Relaxed structures: Ni2Al5

A uniaxial stress strained Ni2Al5 along [110]. Positive strain is tensile. The atoms and the rest of the lattice relaxed, so that the only stress is the imposed one.

Ni2Al5 (I4/mmm), relaxed in LDA (VASP):
{"group": "I4/mmm", "cell": {"a": 2.798, "c": 23.981}, "sites": [["Al", "2a", 0, 0, 0], ["Al", "4e", 0, 0, 0.1206], ["Al", "4e", 0, 0, 0.2935], ["Ni", "4e", 0, 0, 0.4406]]}

Ni2Al5 (I4/mmm), relaxed in PBE (SIESTA):
{"group": "I4/mmm", "cell": {"a": 2.835, "c": 24.411}, "sites": [["Al", "2a", 0, 0, 0], ["Al", "4e", 0, 0, 0.1224], ["Al", "4e", 0, 0, 0.2929], ["Ni", "4e", 0, 0, 0.4398]]}

Ni2Al5 (I4/mmm), -1.2% uniaxial strain along [110], relaxed in PBEsol (Quantum ESPRESSO):
{"group": "Fmmm", "cell": {"a": 3.936, "b": 3.998, "c": 24.263}, "sites": [["Al", "4a", 0, 0, 0], ["Al", "8i", 0, 0, 0.1215], ["Al", "8i", 0, 0, 0.2932], ["Ni", "8i", 0, 0, 0.4402]]}

Ni2Al5 (I4/mmm), -1.2% uniaxial strain along [110], relaxed in LDA (VASP):
{"group": "Fmmm", "cell": {"a": 3.908, "b": 3.971, "c": 24.047}, "sites": [["Al", "4a", 0, 0, 0], ["Al", "8i", 0, 0, 0.1209], ["Al", "8i", 0, 0, 0.2933], ["Ni", "8i", 0, 0, 0.4404]]}

Ni2Al5 (I4/mmm), -1.2% uniaxial strain along [110], relaxed in PBE (SIESTA):
{"group": "Fmmm", "cell": {"a": 3.962, "b": 4.018, "c": 24.54}, "sites": [["Al", "4a", 0, 0, 0], ["Al", "8i", 0, 0, 0.1227], ["Al", "8i", 0, 0, 0.2928], ["Ni", "8i", 0, 0, 0.4395]]}

Ni2Al5 (I4/mmm), +1.2% uniaxial strain along [110], relaxed in PBEsol (Quantum ESPRESSO):
{"group": "Fmmm", "cell": {"a": 3.967, "b": 4.032, "c": 24.1}, "sites": [["Al", "4a", 0, 0, 0], ["Al", "8i", 0, 0, 0.121], ["Al", "8i", 0, 0, 0.2934], ["Ni", "8i", 0, 0, 0.4405]]}

Ni2Al5 (I4/mmm), +1.2% uniaxial strain along [110], relaxed in LDA (VASP):
{"group": "Fmmm", "cell": {"a": 3.94, "b": 4.003, "c": 23.902}, "sites": [["Al", "4a", 0, 0, 0], ["Al", "8i", 0, 0, 0.1204], ["Al", "8i", 0, 0, 0.2936], ["Ni", "8i", 0, 0, 0.4407]]}

Ni2Al5 (I4/mmm), +1.2% uniaxial strain along [110], relaxed in PBE (SIESTA):
{"group": "Fmmm", "cell": {"a": 4.001, "b": 4.059, "c": 24.316}, "sites": [["Al", "4a", 0, 0, 0], ["Al", "8i", 0, 0, 0.1221], ["Al", "8i", 0, 0, 0.2931], ["Ni", "8i", 0, 0, 0.4399]]}

Ni2Al5 (I4/mmm), +2.4% uniaxial strain along [110], relaxed in PBEsol (Quantum ESPRESSO):
{"group": "Fmmm", "cell": {"a": 3.96, "b": 4.079, "c": 23.99}, "sites": [["Al", "4a", 0, 0, 0], ["Al", "8i", 0, 0, 0.1209], ["Al", "8i", 0, 0, 0.2935], ["Ni", "8i", 0, 0, 0.4405]]}

Ni2Al5 (I4/mmm), +2.4% uniaxial strain along [110], relaxed in LDA (VASP):
{"group": "Fmmm", "cell": {"a": 3.932, "b": 4.051, "c": 23.83}, "sites": [["Al", "4a", 0, 0, 0], ["Al", "8i", 0, 0, 0.1203], ["Al", "8i", 0, 0, 0.2937], ["Ni", "8i", 0, 0, 0.4407]]}

Ni2Al5 (I4/mmm), +2.4% uniaxial strain along [110], relaxed in PBE (SIESTA):
{"group": "Fmmm", "cell": {"a": 3.993, "b": 4.107, "c": 24.231}, "sites": [["Al", "4a", 0, 0, 0], ["Al", "8i", 0, 0, 0.1219], ["Al", "8i", 0, 0, 0.2932], ["Ni", "8i", 0, 0, 0.44]]}

Ni2Al5 (I4/mmm), +2.4% uniaxial strain along [110], other dimensions held, relaxed in PBEsol (Quantum ESPRESSO):
{"group": "Fmmm", "cell": {"a": 3.984, "b": 4.079, "c": 24.158}, "sites": [["Al", "4a", 0, 0, 0], ["Al", "8i", 0, 0, 0.1204], ["Al", "8i", 0, 0, 0.2937], ["Ni", "8i", 0, 0, 0.4408]]}

Ni2Al5 (I4/mmm), +2.4% uniaxial strain along [110], other dimensions held, relaxed in LDA (VASP):
{"group": "Fmmm", "cell": {"a": 3.956, "b": 4.051, "c": 23.971}, "sites": [["Al", "4a", 0, 0, 0], ["Al", "8i", 0, 0, 0.1198], ["Al", "8i", 0, 0, 0.2938], ["Ni", "8i", 0, 0, 0.441]]}

Ni2Al5 (I4/mmm), +2.4% uniaxial strain along [110], other dimensions held, relaxed in PBE (SIESTA):
{"group": "Fmmm", "cell": {"a": 4.011, "b": 4.107, "c": 24.405}, "sites": [["Al", "4a", 0, 0, 0], ["Al", "8i", 0, 0, 0.1215], ["Al", "8i", 0, 0, 0.2933], ["Ni", "8i", 0, 0, 0.4402]]}
